Orthorhombic Pd6AuZn2 from first principles

The starting structure is a calculated one from the Alexandria database (agm005644960).

Method
Structure relaxed by r2SCAN in our DFT code. Also run on that structure: the hybrid HSE06 (our DFT code). Relaxed separately: PBEsol (our DFT code) and the machine-learned potential MACE-MPA-0.

Computing times, on virtual CPUs of a shared Intel Xeon server
Method | k-points | One run
r2SCAN (our DFT code) | 8×8×8 | 3.8 min on 1 CPU
r2SCAN (VASP) | 8×8×8 | not given
PBEsol (our DFT code) | 8×8×8 | 2.1 min on 1 CPU
r2SCAN+SOC (our DFT code) | 8×8×8 | 2.4 min on 4 CPUs
HSE06 (our DFT code) | 8×8×8 | 94 s on 12 CPUs
HSEsol (our DFT code) | 8×8×8 | 95 s on 12 CPUs
MACE-MPA-0 | n/a | under 1 s on 1 CPU
One run is the wall time to compute the 9-atom cell from scratch, at fixed geometry with those k-points, plus any analysis of its bands, orbitals and charges, which differs between methods.

HSE06 tends to make a metal's bands too wide and its moments too large, so a GGA is often nearer to measurement. The density of states is a broadened average over interpolated bands, and can be 20% or more from the value at the Fermi level itself.

Structure
data_Pd6AuZn2
_symmetry_space_group_name_H-M 'Fmmm'
_symmetry_Int_Tables_number 69
_cell_length_a 4.08
_cell_length_b 10.659
_cell_length_c 12.293
_cell_angle_alpha 90
_cell_angle_beta 90
_cell_angle_gamma 90
loop_
_atom_site_label
_atom_site_fract_x
_atom_site_fract_y
_atom_site_fract_z
Zn1 0 0 0.3384
Pd1 0 0.3323 0
Pd2 0 0.158 0.1723
Au1 0 0 0

Properties
Formation energy (eV/atom): r2SCAN gives −0.322, PBEsol gives −0.299, MACE-MPA-0 gives −0.306
Volume per atom (Å³): r2SCAN gives 14.85, PBEsol gives 14.50, MACE-MPA-0 gives 15.39
Bulk modulus (GPa): PBEsol gives 183, MACE-MPA-0 gives 145
Density of states at E_F (states/eV per atom): r2SCAN gives 0.48, HSE06 gives 0.31, PBEsol gives 0.60
Shear modulus (GPa): PBEsol gives 51, MACE-MPA-0 gives 47
Debye temperature from elasticity (K): PBEsol gives 280, MACE-MPA-0 gives 270
Highest phonon at Γ (cm⁻¹): PBEsol gives 208, MACE-MPA-0 gives 181

It has no band gap in r2SCAN, and the states at the Fermi level are mainly Pd d. It has none in HSE06 or HSEsol either.

Stability
At 0 K, PBEsol finds no imaginary vibration at the zone centre.